Computed properties of Sc6Zn4CdSi (Cmmm)

This crystal was modelled from Sc6Zn5Si (Cmmm) by replacing 20% of the Zn by Cd in an ordered pattern.

The DFT code relaxed the cell in r2SCAN, with the DFT code's soft PAW datasets, plane waves to 500 eV, Gaussian smearing of 0.1 eV. A copy was also relaxed with the hybrid HSE06, PBEsol and the machine-learned potential MACE-MPA-0.

Computing times, on virtual CPUs of a shared AMD EPYC server
Method | k-points | One run
r2SCAN | 8×8×5 | 1.7 min on 1 CPU
PBEsol | 8×8×5 | 66 s on 1 CPU
r2SCAN+D3(BJ) | 8×8×5 | 58 s on 1 CPU
HSE06 | 8×8×5 | 48 s on 12 CPUs
MACE-MPA-0 | n/a | under 1 s on 1 CPU
One run is the wall time to compute the 12-atom cell from scratch, at fixed geometry with those k-points, plus any analysis of its bands, orbitals and charges, which differs between methods.

HSE06 tends to make a metal's bands too wide and its moments too large, so a GGA is often nearer to measurement. The density of states is a broadened average over interpolated bands, and can be 20% or more from the value at the Fermi level itself.

{"space_group": "Cmmm (No. 65)", "abc_angstrom": [4.713, 14.242, 6.73], "angles": [90, 90, 90], "sites": [["Si", "2c", 0, 0.5, 0.5], ["Sc", "4k", 0, 0, 0.2659], ["Sc", "8n", 0, 0.3312, 0.2534], ["Cd", "2b", 0, 0.5, 0], ["Zn", "4i", 0, 0.164, 0], ["Zn", "4j", 0, 0.1749, 0.5]]}

Method | Formation energy (eV/atom) | Volume per atom (Å³) | Bulk modulus (GPa) | Density of states within 0.4 eV of E_F (states/eV per atom)
r2SCAN | −0.451 | 18.82 | n/a | 0.64
HSE06 | −0.436 | 19.09 | n/a | 0.49
PBEsol | −0.433 | 18.30 | n/a | 0.73
MACE-MPA-0 | −0.405 | 18.99 | 64 | n/a

It has no band gap in r2SCAN, and the states at the Fermi level are mainly Sc d. It has none in HSE06 either.

At 0 K, MACE-MPA-0 finds no imaginary vibration in a supercell of 24 atoms. Its r2SCAN energy of mixing from Sc6Zn5Si and Sc6Cd5Si in the Cmmm structure is +10 meV/atom.